Relaxed structures: MoRuIrO6

The Mo and Ru atoms of MoRuIrO6 were arranged in different patterns on the sites that they share. All patterns used one cell of 18 atoms with 4 of these sites, and the atoms and the lattice relaxed.

MoRuIrO6 (P3m1), spin-polarized, relaxed in r2SCAN (VASP):
{"group": "P3m1", "cell": {"a": 3.488, "c": 8.326}, "sites": [["Ir", "1b", "1/3", "2/3", 0.9976], ["Mo", "1a", 0, 0, 0.3352], ["O", "1a", 0, 0, 0.0759], ["O", "1a", 0, 0, 0.5885], ["O", "1b", "1/3", "2/3", 0.2473], ["O", "1b", "1/3", "2/3", 0.7515], ["O", "1c", "2/3", "1/3", 0.4173], ["O", "1c", "2/3", "1/3", 0.9172], ["Ru", "1c", "2/3", "1/3", 0.6695]]}

MoRuIrO6 (P-3m1), P-3m1 order with 33% unlike pairs, spin-polarized, not the ground state, relaxed in PBEsol (VASP):
{"group": "P-3m1", "cell": {"a": 3.465, "c": 16.561}, "sites": [["Ir", "1a", 0, 0, 0], ["Ir", "1b", 0, 0, 0.5], ["Mo", "2d", "1/3", "2/3", 0.6689], ["O", "2c", 0, 0, 0.1239], ["O", "2c", 0, 0, 0.3755], ["O", "2d", "1/3", "2/3", 0.0404], ["O", "2d", "1/3", "2/3", 0.2904], ["O", "2d", "1/3", "2/3", 0.5399], ["O", "2d", "1/3", "2/3", 0.795], ["Ru", "2d", "1/3", "2/3", 0.1646]]}

MoRuIrO6 (P-3m1), P-3m1 order with 0% unlike pairs, spin-polarized, relaxed in r2SCAN (VASP):
{"group": "P-3m1", "cell": {"a": 3.489, "c": 16.639}, "sites": [["Ir", "2c", 0, 0, 0.254], ["Mo", "2d", "1/3", "2/3", 0.9142], ["O", "2c", 0, 0, 0.1285], ["O", "2c", 0, 0, 0.3768], ["O", "2d", "1/3", "2/3", 0.0431], ["O", "2d", "1/3", "2/3", 0.2933], ["O", "2d", "1/3", "2/3", 0.5423], ["O", "2d", "1/3", "2/3", 0.7862], ["Ru", "2d", "1/3", "2/3", 0.4182]]}

MoRuIrO6 (P-3m1), P-3m1 order with 0% unlike pairs, spin-polarized, relaxed in PBEsol (VASP):
{"group": "P-3m1", "cell": {"a": 3.466, "c": 16.552}, "sites": [["Ir", "2c", 0, 0, 0.2538], ["Mo", "2d", "1/3", "2/3", 0.9144], ["O", "2c", 0, 0, 0.1284], ["O", "2c", 0, 0, 0.3772], ["O", "2d", "1/3", "2/3", 0.0431], ["O", "2d", "1/3", "2/3", 0.2938], ["O", "2d", "1/3", "2/3", 0.5422], ["O", "2d", "1/3", "2/3", 0.7867], ["Ru", "2d", "1/3", "2/3", 0.4183]]}
